Relaxed structures: TiSi

The amount of Nb in TiSi was varied, by putting it in place of one Ti atom in cells of 32, 16 and 8 atoms. In each cell the atoms and the lattice relaxed.

Nb substituting for Ti in TiSi (Cmmm), 6.25% Nb, relaxed in PBEsol (VASP):
{"group": "Fmmm", "cell": {"a": 8.343, "b": 14.376, "c": 15.158}, "sites": [["Nb", "4b", 0, 0, 0.5], ["Si", "16j", 0.25, 0.25, 0.1251], ["Si", "16m", 0, 0.1247, 0.1255], ["Si", "16m", 0, 0.1265, 0.3743], ["Si", "16n", 0.2451, 0, 0.1255], ["Ti", "4a", 0, 0, 0], ["Ti", "8c", 0, 0.25, 0.25], ["Ti", "8h", 0, 0.2491, 0.5], ["Ti", "8i", 0, 0, 0.2522], ["Ti", "16k", 0.25, 0.1251, 0.25], ["Ti", "16o", 0.2479, 0.1252, 0]]}

Nb substituting for Ti in TiSi (Cmmm), 12.5% Nb, relaxed in PBEsol (VASP):
{"group": "Immm", "cell": {"a": 7.168, "b": 7.587, "c": 8.398}, "sites": [["Nb", "2b", 0, 0.5, 0.5], ["Si", "8l", 0, 0.249, 0.2464], ["Si", "8n", 0.2479, 0.2521, 0], ["Ti", "2a", 0, 0, 0], ["Ti", "2c", 0, 0, 0.5], ["Ti", "2d", 0, 0.5, 0], ["Ti", "8m", 0.2499, 0.5, 0.2494]]}

Nb substituting for Ti in TiSi (Cmmm), 25% Nb, relaxed in PBEsol (VASP):
8
Lattice="3.5652 3.7886 0 -3.5652 3.7886 0 3.5652 0 4.2826" pbc="T T T"
Si 1.783 1.894 0.217
Ti 0 3.789 0.217
Ti 3.565 3.789 0.217
Si 1.783 5.683 0.217
Si 3.565 1.894 2.359
Ti 1.783 3.789 2.359
Nb 5.348 3.789 2.359
Si 3.565 5.683 2.359
